CaMnCoP2 (I-4m2)

The starting structure is that of CaFe2As2 (I4/mmm), with As replaced by P and Fe replaced by equal parts of Mn and Co in one ordered arrangement.

Method
The geometry is from PBEsol (Quantum ESPRESSO, 40 Ry cutoff) under symmetry constraints. Values from the machine-learned potential PET-OMat-S follow a separate relaxation.

Computing times, on virtual CPUs of a shared server
Method | k-points | One run
PBEsol (Quantum ESPRESSO) | 10×10×10 | 71 s on 4 CPUs
PET-OMat-S | n/a | under 1 s on 1 CPU
One run is the wall time to compute the 5-atom cell from scratch, at fixed geometry with those k-points, plus any analysis of its bands, orbitals and charges, which differs between methods.

The density of states is a broadened average over interpolated bands, and can be 20% or more from the value at the Fermi level itself. The properties listed below are for a state with no moment on Co or Mn. The formation energy's elemental references include antiferromagnetic fcc Mn and orthorhombic P.

Structure
The crystal is tetragonal (I-4m2). Its primitive cell in POSCAR format:
CaMnCoP2
1.0
0 -3.7955 0
-3.7955 0 0
1.8977 -1.8977 -4.8663
P Ca Mn Co
2 1 1 1
Direct
0.8633 0.1367 0.2733
0.1367 0.8633 0.7267
0.5 0.5 0
0.75 0.75 0.5
0.25 0.25 0.5

Properties
Property | Method and value
Formation energy (eV/atom) | PBEsol gives −0.939, PET-OMat-S gives −0.875
Volume per atom (Å³) | PBEsol gives 14.02, PET-OMat-S gives 14.77
Bulk modulus (GPa) | PET-OMat-S gives 74
Density of states at E_F (states/eV per atom) | PBEsol gives 0.43

It has no band gap in PBEsol, and the states at the Fermi level are mainly Mn d and Co d.

Stability
At 0 K, PET-OMat-S finds no imaginary vibration in a supercell of 40 atoms.